Crystal record: Cr3CN2 (P-3m1)

Cr3CN2 was built from Ti3CN2 (P-3m1; itself made from TiN by substitution) by replacing Ti by Cr.

How was it computed?
Structure relaxed by PBEsol in the program VASP. Relaxed separately: the machine-learned potential MACE-MPA-0.

Computing times, on virtual CPUs of a shared server
Method | k-points | One run
PBEsol (VASP) | 13×13×2 | 4.2 min on 4 CPUs
MACE-MPA-0 | n/a | under 1 s on 1 CPU
One run is the wall time to compute the 12-atom cell from scratch, at fixed geometry with those k-points, plus any analysis of its bands, orbitals and charges, which differs between methods.

The density of states is a broadened average over interpolated bands, and can be 20% or more from the value at the Fermi level itself. The formation energy's elemental references include diamond-cubic C. The spins were started parallel, and another order may lie lower.

Where are the atoms?
The crystal is trigonal, P-3m1 (No. 164), with a = 2.863 Å, c = 14.056 Å. Its sites are C 2d (2/3, 1/3, 0.1669); N 2d (1/3, 2/3, 0.3346), 1a (0, 0, 0), 1b (0, 0, 1/2); Cr 2d (2/3, 1/3, 0.4171), 2c (0, 0, 0.2469), 2d (1/3, 2/3, 0.0860).

What is known of its stability?
At 0 K, MACE-MPA-0 finds it unstable, with imaginary vibration at the zone centre (down to 68i cm⁻¹).

What does the calculation predict?
Property | Method and value
Formation energy (eV/atom) | PBEsol gives −0.309, MACE-MPA-0 gives −0.263
Spin moment per atom (μB) | PBEsol gives 0.79
Volume per atom (Å³) | PBEsol gives 8.32, MACE-MPA-0 gives 8.31
Density of states within 0.4 eV of E_F (states/eV per atom) | PBEsol gives 0.90

It has no band gap in PBEsol, and the states at the Fermi level are mainly Cr d.